Relaxed structures: HfB2

A uniaxial stress strained HfB2 along [1-100]. Positive strain is tensile. The atoms and the rest of the lattice relaxed, so that the only stress is the imposed one.

HfB2 (P6/mmm), relaxed in SOGGA (VASP):
{"group": "P6/mmm", "cell": {"a": 3.125, "c": 3.435}, "sites": [["B", "2d", "1/3", "2/3", 0.5], ["Hf", "1a", 0, 0, 0]]}

HfB2 (P6/mmm), relaxed in rVV10 (VASP):
{"group": "P6/mmm", "cell": {"a": 3.146, "c": 3.515}, "sites": [["B", "2d", "1/3", "2/3", 0.5], ["Hf", "1a", 0, 0, 0]]}

HfB2 (P6/mmm), -1% uniaxial strain along [1-100], relaxed in r2SCAN (our DFT code):
{"group": "Cmmm", "cell": {"a": 3.137, "b": 5.377, "c": 3.49}, "sites": [["B", "4j", 0, 0.3334, 0.5], ["Hf", "2a", 0, 0, 0]]}

HfB2 (P6/mmm), -1% uniaxial strain along [1-100], relaxed in PBEsol (our DFT code):
{"group": "Cmmm", "cell": {"a": 3.129, "b": 5.362, "c": 3.456}, "sites": [["B", "4j", 0, 0.3333, 0.5], ["Hf", "2a", 0, 0, 0]]}

HfB2 (P6/mmm), -1% uniaxial strain along [1-100], relaxed in SOGGA (VASP):
{"group": "Cmmm", "cell": {"a": 3.126, "b": 5.359, "c": 3.445}, "sites": [["B", "4j", 0, 0.3333, 0.5], ["Hf", "2a", 0, 0, 0]]}

HfB2 (P6/mmm), -1% uniaxial strain along [1-100], relaxed in rSCAN (GPAW):
{"group": "Cmmm", "cell": {"a": 3.136, "b": 5.376, "c": 3.491}, "sites": [["B", "4j", 0, 0.3334, 0.5], ["Hf", "2a", 0, 0, 0]]}

HfB2 (P6/mmm), -1% uniaxial strain along [1-100], relaxed in HSE06 (our DFT code):
{"group": "Cmmm", "cell": {"a": 3.138, "b": 5.377, "c": 3.484}, "sites": [["B", "4j", 0, 0.3334, 0.5], ["Hf", "2a", 0, 0, 0]]}

HfB2 (P6/mmm), +1% uniaxial strain along [1-100], relaxed in SOGGA (VASP):
{"group": "Cmmm", "cell": {"a": 3.124, "b": 5.467, "c": 3.426}, "sites": [["B", "4j", 0, 0.3333, 0.5], ["Hf", "2a", 0, 0, 0]]}

HfB2 (P6/mmm), +1% uniaxial strain along [1-100], relaxed in rSCAN (GPAW):
{"group": "Cmmm", "cell": {"a": 3.133, "b": 5.484, "c": 3.473}, "sites": [["B", "4j", 0, 0.3332, 0.5], ["Hf", "2a", 0, 0, 0]]}

HfB2 (P6/mmm), +1% uniaxial strain along [1-100], relaxed in HSE06 (our DFT code):
{"group": "Cmmm", "cell": {"a": 3.134, "b": 5.486, "c": 3.468}, "sites": [["B", "4j", 0, 0.3331, 0.5], ["Hf", "2a", 0, 0, 0]]}

HfB2 (P6/mmm), +2% uniaxial strain along [1-100], relaxed in SOGGA (VASP):
{"group": "Cmmm", "cell": {"a": 3.123, "b": 5.521, "c": 3.417}, "sites": [["B", "4j", 0, 0.3331, 0.5], ["Hf", "2a", 0, 0, 0]]}

HfB2 (P6/mmm), +2% uniaxial strain along [1-100], relaxed in rVV10 (VASP):
{"group": "Cmmm", "cell": {"a": 3.143, "b": 5.558, "c": 3.496}, "sites": [["B", "4j", 0, 0.3329, 0.5], ["Hf", "2a", 0, 0, 0]]}

HfB2 (P6/mmm), +2% uniaxial strain along [1-100], relaxed in rSCAN (GPAW):
{"group": "Cmmm", "cell": {"a": 3.132, "b": 5.538, "c": 3.465}, "sites": [["B", "4j", 0, 0.3329, 0.5], ["Hf", "2a", 0, 0, 0]]}

HfB2 (P6/mmm), +2% uniaxial strain along [1-100], relaxed in HSE06 (our DFT code):
{"group": "Cmmm", "cell": {"a": 3.132, "b": 5.54, "c": 3.46}, "sites": [["B", "4j", 0, 0.3328, 0.5], ["Hf", "2a", 0, 0, 0]]}

HfB2 (P6/mmm), +2% uniaxial strain along [1-100], other dimensions held, relaxed in r2SCAN (our DFT code):
{"group": "Cmmm", "cell": {"a": 3.136, "b": 5.54, "c": 3.481}, "sites": [["B", "4j", 0, 0.3329, 0.5], ["Hf", "2a", 0, 0, 0]]}

HfB2 (P6/mmm), +2% uniaxial strain along [1-100], other dimensions held, relaxed in PBEsol (our DFT code):
{"group": "Cmmm", "cell": {"a": 3.127, "b": 5.525, "c": 3.447}, "sites": [["B", "4j", 0, 0.3331, 0.5], ["Hf", "2a", 0, 0, 0]]}

HfB2 (P6/mmm), +2% uniaxial strain along [1-100], other dimensions held, relaxed in SOGGA (VASP):
{"group": "Cmmm", "cell": {"a": 3.125, "b": 5.521, "c": 3.435}, "sites": [["B", "4j", 0, 0.3332, 0.5], ["Hf", "2a", 0, 0, 0]]}

HfB2 (P6/mmm), +2% uniaxial strain along [1-100], other dimensions held, relaxed in rSCAN (GPAW):
{"group": "Cmmm", "cell": {"a": 3.135, "b": 5.538, "c": 3.482}, "sites": [["B", "4j", 0, 0.3329, 0.5], ["Hf", "2a", 0, 0, 0]]}

HfB2 (P6/mmm), +2% uniaxial strain along [1-100], other dimensions held, relaxed in HSE06 (our DFT code):
{"group": "Cmmm", "cell": {"a": 3.136, "b": 5.54, "c": 3.475}, "sites": [["B", "4j", 0, 0.3329, 0.5], ["Hf", "2a", 0, 0, 0]]}
